Relaxed structures: PdPtGeSi

A uniaxial stress strained PdPtGeSi along [001]. Positive strain is tensile. Indices refer to the conventional cell of the ordered crystal (Pm). The atoms and the rest of the lattice relaxed, so that the only stress is the imposed one.

PdPtGeSi (Pm), relaxed in r2SCAN (VASP):
{"group": "Pm", "cell": {"a": 6.114, "b": 3.604, "c": 11.359, "beta": 90.02}, "sites": [["Ge", "1b", 0.1656, 0.5, 0.9089], ["Ge", "1b", 0.1691, 0.5, 0.409], ["Ge", "1b", 0.8314, 0.5, 0.1603], ["Ge", "1b", 0.8339, 0.5, 0.6574], ["Pd", "1a", 0.0656, 0, 0.2498], ["Pd", "1a", 0.9357, 0, 0.4978], ["Pd", "1b", 0.4456, 0.5, 0.2499], ["Pd", "1b", 0.5543, 0.5, 0.4982], ["Pt", "1a", 0.0623, 0, 0.7472], ["Pt", "1a", 0.9363, 0, 0.9991], ["Pt", "1b", 0.4516, 0.5, 0.7504], ["Pt", "1b", 0.5483, 0.5, 0.0019], ["Si", "1a", 0.3301, 0, 0.0914], ["Si", "1a", 0.3333, 0, 0.594], ["Si", "1a", 0.6676, 0, 0.343], ["Si", "1a", 0.6693, 0, 0.8417]]}

PdPtGeSi (Pm), relaxed in PBE (VASP):
{"group": "Pm", "cell": {"a": 6.161, "b": 3.632, "c": 11.437, "beta": 90.03}, "sites": [["Ge", "1b", 0.1647, 0.5, 0.909], ["Ge", "1b", 0.1683, 0.5, 0.4091], ["Ge", "1b", 0.8322, 0.5, 0.1607], ["Ge", "1b", 0.8348, 0.5, 0.6573], ["Pd", "1a", 0.0668, 0, 0.25], ["Pd", "1a", 0.9347, 0, 0.498], ["Pd", "1b", 0.445, 0.5, 0.2491], ["Pd", "1b", 0.5549, 0.5, 0.4974], ["Pt", "1a", 0.0635, 0, 0.7472], ["Pt", "1a", 0.9348, 0, 0.9992], ["Pt", "1b", 0.4515, 0.5, 0.7498], ["Pt", "1b", 0.5485, 0.5, 0.0015], ["Si", "1a", 0.3314, 0, 0.0918], ["Si", "1a", 0.3349, 0, 0.5943], ["Si", "1a", 0.666, 0, 0.3434], ["Si", "1a", 0.668, 0, 0.8422]]}

PdPtGeSi (Pm), -1.2% uniaxial strain along [001], relaxed in r2SCAN (VASP):
{"group": "Pm", "cell": {"a": 6.135, "b": 3.622, "c": 11.217, "beta": 90.02}, "sites": [["Ge", "1b", 0.1651, 0.5, 0.9093], ["Ge", "1b", 0.1687, 0.5, 0.4095], ["Ge", "1b", 0.8317, 0.5, 0.1611], ["Ge", "1b", 0.8345, 0.5, 0.6576], ["Pd", "1a", 0.0657, 0, 0.2499], ["Pd", "1a", 0.9355, 0, 0.498], ["Pd", "1b", 0.4447, 0.5, 0.2494], ["Pd", "1b", 0.555, 0.5, 0.4978], ["Pt", "1a", 0.0625, 0, 0.7473], ["Pt", "1a", 0.9363, 0, 0.9991], ["Pt", "1b", 0.4512, 0.5, 0.7499], ["Pt", "1b", 0.5491, 0.5, 0.0014], ["Si", "1a", 0.3315, 0, 0.0916], ["Si", "1a", 0.334, 0, 0.5934], ["Si", "1a", 0.6666, 0, 0.3429], ["Si", "1a", 0.668, 0, 0.8418]]}

PdPtGeSi (Pm), -1.2% uniaxial strain along [001], relaxed in PBE (VASP):
{"group": "Pm", "cell": {"a": 6.18, "b": 3.65, "c": 11.299, "beta": 90.03}, "sites": [["Ge", "1b", 0.1642, 0.5, 0.9095], ["Ge", "1b", 0.1676, 0.5, 0.4096], ["Ge", "1b", 0.8326, 0.5, 0.1616], ["Ge", "1b", 0.8354, 0.5, 0.6575], ["Pd", "1a", 0.0671, 0, 0.25], ["Pd", "1a", 0.9343, 0, 0.4981], ["Pd", "1b", 0.4442, 0.5, 0.2487], ["Pd", "1b", 0.5554, 0.5, 0.4971], ["Pt", "1a", 0.0638, 0, 0.7472], ["Pt", "1a", 0.9349, 0, 0.9992], ["Pt", "1b", 0.4511, 0.5, 0.7494], ["Pt", "1b", 0.5493, 0.5, 0.0011], ["Si", "1a", 0.3329, 0, 0.092], ["Si", "1a", 0.3357, 0, 0.5937], ["Si", "1a", 0.6648, 0, 0.3433], ["Si", "1a", 0.6667, 0, 0.8422]]}

PdPtGeSi (Pm), -2.4% uniaxial strain along [001], relaxed in r2SCAN (VASP):
{"group": "Pm", "cell": {"a": 6.154, "b": 3.64, "c": 11.081, "beta": 90.02}, "sites": [["Ge", "1b", 0.1646, 0.5, 0.9097], ["Ge", "1b", 0.168, 0.5, 0.41], ["Ge", "1b", 0.832, 0.5, 0.1619], ["Ge", "1b", 0.8354, 0.5, 0.6578], ["Pd", "1a", 0.0658, 0, 0.2498], ["Pd", "1a", 0.9351, 0, 0.4981], ["Pd", "1b", 0.4439, 0.5, 0.249], ["Pd", "1b", 0.5555, 0.5, 0.4975], ["Pt", "1a", 0.0628, 0, 0.7473], ["Pt", "1a", 0.9363, 0, 0.9992], ["Pt", "1b", 0.4509, 0.5, 0.7494], ["Pt", "1b", 0.5498, 0.5, 0.0009], ["Si", "1a", 0.333, 0, 0.0919], ["Si", "1a", 0.3348, 0, 0.5929], ["Si", "1a", 0.6654, 0, 0.3428], ["Si", "1a", 0.6669, 0, 0.8418]]}

PdPtGeSi (Pm), -2.4% uniaxial strain along [001], relaxed in PBE (VASP):
{"group": "Pm", "cell": {"a": 6.2, "b": 3.67, "c": 11.162, "beta": 90.02}, "sites": [["Ge", "1b", 0.1637, 0.5, 0.91], ["Ge", "1b", 0.1669, 0.5, 0.4102], ["Ge", "1b", 0.833, 0.5, 0.1624], ["Ge", "1b", 0.8364, 0.5, 0.6577], ["Pd", "1a", 0.0673, 0, 0.2498], ["Pd", "1a", 0.9338, 0, 0.498], ["Pd", "1b", 0.4434, 0.5, 0.2485], ["Pd", "1b", 0.5558, 0.5, 0.4969], ["Pt", "1a", 0.0642, 0, 0.7471], ["Pt", "1a", 0.9347, 0, 0.9991], ["Pt", "1b", 0.4507, 0.5, 0.749], ["Pt", "1b", 0.5501, 0.5, 0.0007], ["Si", "1a", 0.3347, 0, 0.0923], ["Si", "1a", 0.3366, 0, 0.5932], ["Si", "1a", 0.6633, 0, 0.3431], ["Si", "1a", 0.6654, 0, 0.8421]]}

PdPtGeSi (Pm), -3.6% uniaxial strain along [001], relaxed in r2SCAN (VASP):
{"group": "Pm", "cell": {"a": 6.172, "b": 3.661, "c": 10.945, "beta": 90.02}, "sites": [["Ge", "1b", 0.1642, 0.5, 0.9102], ["Ge", "1b", 0.1671, 0.5, 0.4105], ["Ge", "1b", 0.8324, 0.5, 0.1628], ["Ge", "1b", 0.8363, 0.5, 0.658], ["Pd", "1a", 0.0659, 0, 0.2497], ["Pd", "1a", 0.9347, 0, 0.498], ["Pd", "1b", 0.4432, 0.5, 0.2488], ["Pd", "1b", 0.5557, 0.5, 0.4973], ["Pt", "1a", 0.0631, 0, 0.7474], ["Pt", "1a", 0.9363, 0, 0.9992], ["Pt", "1b", 0.4504, 0.5, 0.7489], ["Pt", "1b", 0.5506, 0.5, 0.0005], ["Si", "1a", 0.3349, 0, 0.0922], ["Si", "1a", 0.3354, 0, 0.5923], ["Si", "1a", 0.664, 0, 0.3426], ["Si", "1a", 0.6656, 0, 0.8417]]}

PdPtGeSi (Pm), -3.6% uniaxial strain along [001], relaxed in PBE (VASP):
{"group": "Pm", "cell": {"a": 6.218, "b": 3.691, "c": 11.025, "beta": 90.02}, "sites": [["Ge", "1b", 0.1632, 0.5, 0.9105], ["Ge", "1b", 0.166, 0.5, 0.4108], ["Ge", "1b", 0.8335, 0.5, 0.1632], ["Ge", "1b", 0.8375, 0.5, 0.658], ["Pd", "1a", 0.0674, 0, 0.2496], ["Pd", "1a", 0.9333, 0, 0.4978], ["Pd", "1b", 0.4427, 0.5, 0.2483], ["Pd", "1b", 0.5562, 0.5, 0.4968], ["Pt", "1a", 0.0646, 0, 0.7471], ["Pt", "1a", 0.9346, 0, 0.999], ["Pt", "1b", 0.4503, 0.5, 0.7486], ["Pt", "1b", 0.5509, 0.5, 0.0003], ["Si", "1a", 0.3367, 0, 0.0926], ["Si", "1a", 0.3375, 0, 0.5926], ["Si", "1a", 0.6618, 0, 0.3429], ["Si", "1a", 0.664, 0, 0.842]]}

PdPtGeSi (Pm), -3.6% uniaxial strain along [001], other dimensions held, relaxed in r2SCAN (VASP):
{"group": "Pm", "cell": {"a": 6.114, "b": 3.605, "c": 10.945, "beta": 90.02}, "sites": [["Ge", "1b", 0.1657, 0.5, 0.911], ["Ge", "1b", 0.1685, 0.5, 0.4115], ["Ge", "1b", 0.8313, 0.5, 0.1639], ["Ge", "1b", 0.8346, 0.5, 0.6585], ["Pd", "1a", 0.0665, 0, 0.2511], ["Pd", "1a", 0.934, 0, 0.499], ["Pd", "1b", 0.4416, 0.5, 0.2479], ["Pd", "1b", 0.5573, 0.5, 0.4962], ["Pt", "1a", 0.0635, 0, 0.7483], ["Pt", "1a", 0.936, 0, 0.0005], ["Pt", "1b", 0.4487, 0.5, 0.748], ["Pt", "1b", 0.5523, 0.5, 0.9998], ["Si", "1a", 0.3328, 0, 0.0915], ["Si", "1a", 0.3338, 0, 0.5909], ["Si", "1a", 0.6658, 0, 0.3414], ["Si", "1a", 0.6675, 0, 0.8407]]}

PdPtGeSi (Pm), -3.6% uniaxial strain along [001], other dimensions held, relaxed in PBE (VASP):
{"group": "Pm", "cell": {"a": 6.161, "b": 3.632, "c": 11.025, "beta": 90.03}, "sites": [["Ge", "1b", 0.1648, 0.5, 0.9112], ["Ge", "1b", 0.1675, 0.5, 0.4116], ["Ge", "1b", 0.8321, 0.5, 0.1643], ["Ge", "1b", 0.8355, 0.5, 0.6585], ["Pd", "1a", 0.0678, 0, 0.2511], ["Pd", "1a", 0.9329, 0, 0.4989], ["Pd", "1b", 0.4412, 0.5, 0.2474], ["Pd", "1b", 0.5577, 0.5, 0.4956], ["Pt", "1a", 0.0648, 0, 0.7481], ["Pt", "1a", 0.9345, 0, 0.0004], ["Pt", "1b", 0.4486, 0.5, 0.7476], ["Pt", "1b", 0.5525, 0.5, 0.9995], ["Si", "1a", 0.3342, 0, 0.0918], ["Si", "1a", 0.3354, 0, 0.5911], ["Si", "1a", 0.6641, 0, 0.3417], ["Si", "1a", 0.6663, 0, 0.841]]}
